Relaxed structures: Ga3Al2Sb5

The amount of Mg in Ga3Al2Sb5 was varied, by putting it in place of one Ga atom (site 1 of 3) in cells of 30 and 20 atoms. In each cell the atoms and the lattice relaxed.

Ga3Al2Sb5 (Cm), relaxed in r2SCAN (VASP):
{"group": "Cm", "cell": {"a": 14.432, "b": 4.357, "c": 10.657, "beta": 119.56}, "sites": [["Al", "2a", 0.0995, 0.5, 0.3999], ["Al", "2a", 0.4002, 0, 0.6005], ["Ga", "2a", 0.0004, 0, 0.9999], ["Ga", "2a", 0.2008, 0, 0.8015], ["Ga", "2a", 0.2993, 0.5, 0.1986], ["Sb", "2a", 0.001, 0, 0.7509], ["Sb", "2a", 0.0999, 0.5, 0.1491], ["Sb", "2a", 0.1997, 0, 0.5511], ["Sb", "2a", 0.3006, 0.5, 0.9501], ["Sb", "2a", 0.3986, 0, 0.3484]]}

Mg substituting for Ga (site 1 of 3) in Ga3Al2Sb5 (Cm), 11.1% Mg, relaxed in r2SCAN (VASP):
30
Lattice="7.2464 6.5628 0.0177 -7.2464 6.5628 -0.0177 -5.2474 0 9.2633" pbc="T T T"
Mg -0.012 4.375 0.004
Sb 2.707 4.375 0.482
Sb -4.62 6.564 0.463
Sb 2.627 8.749 0.481
Ga 3.352 6.553 1.824
Ga -3.894 8.76 1.807
Ga -3.972 4.375 1.86
Sb -1.289 0.022 2.318
Sb -1.289 8.728 2.318
Sb -1.388 4.375 2.404
Al -0.65 2.206 3.733
Al -0.65 6.545 3.733
Al -0.673 10.938 3.699
Sb 2.008 6.543 4.139
Sb -5.238 8.77 4.121
Sb -5.298 4.375 4.173
Al -4.624 2.164 5.534
Al -4.624 6.586 5.534
Al -4.562 10.938 5.539
Sb -1.993 2.197 6.057
Sb -1.993 6.553 6.057
Sb -1.941 10.938 6.065
Ga -1.264 4.375 7.433
Ga -8.545 6.593 7.406
Ga -1.298 8.72 7.423
Sb -5.946 2.121 7.843
Sb -5.946 6.629 7.843
Sb -5.888 10.938 7.871
Ga -5.248 8.756 9.233
Ga 1.998 6.558 9.251

Mg substituting for Ga (site 1 of 3) in Ga3Al2Sb5 (Cm), 11.1% Mg, relaxed in PBE (VASP):
30
Lattice="7.3274 6.6251 0.0135 -7.3274 6.6251 -0.0135 -5.3116 0 9.3637" pbc="T T T"
Mg -0.012 4.417 0.009
Sb 2.729 4.417 0.481
Sb -4.667 6.627 0.471
Sb 2.66 8.832 0.485
Ga 3.39 6.612 1.848
Ga -3.938 8.847 1.835
Ga -4.013 4.417 1.894
Sb -8.628 6.648 2.335
Sb -1.301 8.811 2.348
Sb -1.395 4.417 2.429
Al -0.681 11.042 3.742
Al -0.66 2.227 3.776
Al -0.66 6.607 3.776
Sb -5.364 4.417 4.227
Sb 2.02 6.605 4.186
Sb -5.307 8.853 4.173
Al -4.681 2.183 5.595
Al -4.681 6.65 5.595
Al -4.62 11.042 5.6
Sb -2.025 2.219 6.111
Sb -2.025 6.614 6.111
Sb -1.974 11.042 6.118
Ga -1.282 4.417 7.511
Ga -8.645 6.656 7.484
Ga -1.317 8.803 7.497
Sb -6.014 2.15 7.923
Sb -6.014 6.683 7.923
Sb -5.956 11.042 7.95
Ga 2.019 6.624 9.348
Ga -5.308 8.835 9.334

Mg substituting for Ga (site 1 of 3) in Ga3Al2Sb5 (Cm), 16.7% Mg, relaxed in r2SCAN (VASP):
20
Lattice="7.2414 2.1979 0.009 0.0179 8.7321 0.0091 1.9868 2.1968 9.3578" pbc="T T T"
Mg 7.244 6.561 0.045
Sb 2.743 4.388 0.479
Sb 2.639 8.727 0.489
Ga 3.328 2.188 1.826
Ga 3.328 6.547 1.905
Sb 5.964 10.916 2.339
Sb 5.913 6.588 2.458
Al 6.564 4.373 3.767
Al 6.58 8.756 3.816
Sb 1.991 2.182 4.129
Sb 1.987 6.566 4.217
Al 2.623 4.336 5.574
Al 2.647 8.769 5.612
Sb 5.248 4.377 6.104
Sb 5.283 8.772 6.155
Ga 5.97 6.545 7.497
Ga 5.936 10.961 7.533
Sb 8.581 6.534 7.902
Sb 8.552 10.992 7.921
Ga 9.209 4.388 9.326

Mg substituting for Ga (site 1 of 3) in Ga3Al2Sb5 (Cm), 16.7% Mg, relaxed in PBE (VASP):
20
Lattice="7.3147 2.2206 0.0076 0.0179 8.8232 0.0095 2.0049 2.22 9.4515" pbc="T T T"
Mg 7.315 6.63 0.045
Sb 2.762 4.434 0.484
Sb 2.672 8.819 0.494
Ga 3.365 2.215 1.849
Ga 3.362 6.615 1.929
Sb 6.032 11.03 2.368
Sb 5.98 6.656 2.482
Al 6.63 4.42 3.806
Al 6.646 8.846 3.853
Sb 2.005 2.206 4.178
Sb 2.002 6.634 4.267
Al 2.645 4.382 5.63
Al 2.669 8.861 5.667
Sb 5.293 4.421 6.157
Sb 5.329 8.86 6.206
Ga 6.025 6.61 7.569
Ga 5.998 11.071 7.6
Sb 8.667 6.611 7.977
Sb 8.644 11.101 7.998
Ga 9.304 4.438 9.414
